Ga2Al3BAs6 (P3m1)

Ga2Al3BAs6 was derived from Ga2Al3BN6 (P3m1; itself made from GaN by substitution) by replacing N by As.

PBE: plane-wave DFT (VASP), gave the structure
PET-OMAD-S: machine-learned potential, relaxed for itself

Computing times, on virtual CPUs of a shared server
Method | k-points | One run
PBE (VASP) | 8×8×2 | 3 min on 1 CPU
PET-OMAD-S | n/a | under 1 s on 1 CPU
One run is the wall time to compute the 12-atom cell from scratch, at fixed geometry with those k-points, plus any analysis of its bands, orbitals and charges, which differs between methods.

The crystal is trigonal (P3m1). Its primitive cell in POSCAR format:
Ga2Al3BAs6
1.0
3.9463 0 0
-1.9731 3.4176 0
0 0 19.6351
B As Al Ga
1 6 3 2
Direct
0.3333 0.6667 0.6708
0.6667 0.3333 0.2933
0.3333 0.6667 0.1214
0.6667 0.3333 0.6372
0.3333 0.6667 0.465
0.6667 0.3333 0.95
0.3333 0.6667 0.7784
0.6667 0.3333 0.5097
0.6667 0.3333 0.8238
0.3333 0.6667 0.9949
0.6667 0.3333 0.1669
0.3333 0.6667 0.3386

Al has 4 As at 2.44 to 2.50 Å; Ga has 4 As at 2.45 to 2.48 Å; B has 4 As at 2.11 to 2.37 Å.

Method | Formation energy (eV/atom) | Volume per atom (Å³) | Bulk modulus (GPa)
PBE | −0.234 | 22.07 | n/a
PET-OMAD-S | −0.202 | 21.30 | 74

It has no band gap in PBE.

At 0 K, PET-OMAD-S finds no imaginary vibration in a supercell of 48 atoms.